Relaxed structures: LiBiTeO6

In LiBiTeO6, every Bi atom was replaced by P or Ta. Each began in the structure of LiBiTeO6, and the atoms and the lattice relaxed within its symmetry.

LiBiTeO6 (Imma), unstable to distortion according to a learned potential, relaxed in r2SCAN+D3(BJ)-ATM:
{"group": "Imma", "cell": {"a": 7.261, "b": 7.328, "c": 10.358}, "sites": [["Bi", "4c", 0.25, 0.25, 0.25], ["Li", "4b", 0, 0, 0.5], ["O", "4e", 0, 0.25, 0.3496], ["O", "4e", 0, 0.25, 0.9445], ["O", "16j", 0.1944, 0.0381, 0.1209], ["Te", "4a", 0, 0, 0]]}

LiPTeO6 (Imma), relaxed in PBEsol:
{"group": "Imma", "cell": {"a": 6.394, "b": 6.98, "c": 9.35}, "sites": [["Li", "4b", 0, 0, 0.5], ["O", "4e", 0, 0.25, 0.0938], ["O", "4e", 0, 0.25, 0.7141], ["O", "16j", 0.2317, 0.0723, 0.8779], ["P", "4d", 0.25, 0.25, 0.75], ["Te", "4a", 0, 0, 0]]}

LiPTeO6 (Imma), relaxed in r2SCAN+D3(BJ)-ATM:
{"group": "Imma", "cell": {"a": 6.356, "b": 6.948, "c": 9.32}, "sites": [["Li", "4b", 0, 0, 0.5], ["O", "4e", 0, 0.25, 0.0919], ["O", "4e", 0, 0.25, 0.7133], ["O", "16j", 0.2295, 0.0724, 0.8778], ["P", "4d", 0.25, 0.25, 0.75], ["Te", "4a", 0, 0, 0]]}

LiTaTeO6 (Imma), unstable to distortion according to a learned potential, relaxed in PBEsol:
{"group": "Imma", "cell": {"a": 7.23, "b": 7.237, "c": 10.258}, "sites": [["Li", "4c", 0.25, 0.25, 0.25], ["O", "4e", 0, 0.25, 0.4271], ["O", "4e", 0, 0.25, 0.8212], ["O", "16j", 0.1939, 0.0571, 0.629], ["Ta", "4b", 0, 0, 0.5], ["Te", "4d", 0.25, 0.25, 0.75]]}

LiTaTeO6 (Imma), unstable to distortion according to a learned potential, relaxed in r2SCAN+D3(BJ)-ATM:
{"group": "Imma", "cell": {"a": 7.197, "b": 7.227, "c": 10.224}, "sites": [["Li", "4c", 0.25, 0.25, 0.25], ["O", "4e", 0, 0.25, 0.0743], ["O", "4e", 0, 0.25, 0.6812], ["O", "16j", 0.1944, 0.0588, 0.871], ["Ta", "4a", 0, 0, 0], ["Te", "4d", 0.25, 0.25, 0.75]]}

LiTaTeO6 (Imma), held on the lattice of LiBiTeO6, relaxed in r2SCAN:
{"group": "Imma", "cell": {"a": 7.28, "b": 7.34, "c": 10.386}, "sites": [["Li", "4b", 0, 0, 0.5], ["O", "4e", 0, 0.25, 0.3204], ["O", "4e", 0, 0.25, 0.9329], ["O", "16j", 0.1901, 0.059, 0.1205], ["Ta", "4c", 0.25, 0.25, 0.25], ["Te", "4a", 0, 0, 0]]}

LiTaTeO6 (Imma), held on the lattice of LiBiTeO6, relaxed in PBEsol:
{"group": "Imma", "cell": {"a": 7.273, "b": 7.374, "c": 10.404}, "sites": [["Li", "4b", 0, 0, 0.5], ["O", "4e", 0, 0.25, 0.3195], ["O", "4e", 0, 0.25, 0.9305], ["O", "16j", 0.1922, 0.0594, 0.1206], ["Ta", "4c", 0.25, 0.25, 0.25], ["Te", "4a", 0, 0, 0]]}

LiTaTeO6 (Imma), held on the lattice of LiBiTeO6, relaxed in r2SCAN+D3(BJ)-ATM:
{"group": "Imma", "cell": {"a": 7.261, "b": 7.328, "c": 10.358}, "sites": [["Li", "4b", 0, 0, 0.5], ["O", "4e", 0, 0.25, 0.3212], ["O", "4e", 0, 0.25, 0.9328], ["O", "16j", 0.1905, 0.0586, 0.1206], ["Ta", "4c", 0.25, 0.25, 0.25], ["Te", "4a", 0, 0, 0]]}
